Relaxed structures: Sr2LaFeO6

In Sr2LaFeO6, every Sr atom was replaced by Ca or Ba. Each began in the structure of Sr2LaFeO6, and the atoms and the lattice relaxed within its symmetry.

Ca2LaFeO6 (R-3), held on the lattice of Sr2LaFeO6, spin-polarized, relaxed in PBE (Quantum ESPRESSO) (doubtful):
{"group": "R-3", "cell": {"a": 5.951, "c": 13.935}, "sites": [["Ca", "6c", 0, 0, 0.2805], ["Fe", "3b", 0, 0, 0.5], ["La", "3a", 0, 0, 0], ["O", "18f", 0.0366, 0.7608, 0.5813]]}
